Relaxed structures: Ba2SrTi3O9

A uniaxial stress strained Ba2SrTi3O9 along [010]. Positive strain is tensile. Indices refer to the conventional cell of the ordered crystal (Cmmm). On the cubic axes of the simpler crystal in which Sr and Ba aren't told apart, [010] is of the type <110>. The atoms and the rest of the lattice relaxed, so that the only stress is the imposed one.

Ba2SrTi3O9 (Cmmm), -1.2% uniaxial strain along [010], relaxed in PBE:
{"group": "Cmmm", "cell": {"a": 5.661, "b": 16.726, "c": 4.006}, "sites": [["Ba", "4j", 0, 0.1669, 0.5], ["O", "2d", 0, 0, 0.5], ["O", "4e", 0.25, 0.25, 0], ["O", "4j", 0, 0.3368, 0.5], ["O", "8p", 0.2468, 0.4183, 0], ["Sr", "2c", 0, 0.5, 0.5], ["Ti", "2a", 0, 0, 0], ["Ti", "4i", 0, 0.3352, 0]]}

Ba2SrTi3O9 (Cmmm), -2.4% uniaxial strain along [010], relaxed in PBE:
{"group": "Cmmm", "cell": {"a": 5.674, "b": 16.523, "c": 4.021}, "sites": [["Ba", "4j", 0, 0.167, 0.5], ["O", "2d", 0, 0, 0.5], ["O", "4e", 0.25, 0.25, 0], ["O", "4j", 0, 0.3371, 0.5], ["O", "8p", 0.2469, 0.4182, 0], ["Sr", "2c", 0, 0.5, 0.5], ["Ti", "2a", 0, 0, 0], ["Ti", "4i", 0, 0.3352, 0]]}

Ba2SrTi3O9 (Cmmm), -3.6% uniaxial strain along [010], relaxed in PBE:
{"group": "Cmmm", "cell": {"a": 5.687, "b": 16.319, "c": 4.036}, "sites": [["Ba", "4j", 0, 0.1671, 0.5], ["O", "2d", 0, 0, 0.5], ["O", "4e", 0.25, 0.25, 0], ["O", "4j", 0, 0.3373, 0.5], ["O", "8p", 0.247, 0.4182, 0], ["Sr", "2c", 0, 0.5, 0.5], ["Ti", "2a", 0, 0, 0], ["Ti", "4i", 0, 0.3352, 0]]}

Ba2SrTi3O9 (Cmmm), -3.6% uniaxial strain along [010], other dimensions held, relaxed in PBE:
{"group": "Cmmm", "cell": {"a": 5.649, "b": 16.319, "c": 3.991}, "sites": [["Ba", "4j", 0, 0.167, 0.5], ["O", "2d", 0, 0, 0.5], ["O", "4e", 0.25, 0.25, 0], ["O", "4j", 0, 0.3372, 0.5], ["O", "8p", 0.2468, 0.4183, 0], ["Sr", "2c", 0, 0.5, 0.5], ["Ti", "2a", 0, 0, 0], ["Ti", "4i", 0, 0.3352, 0]]}
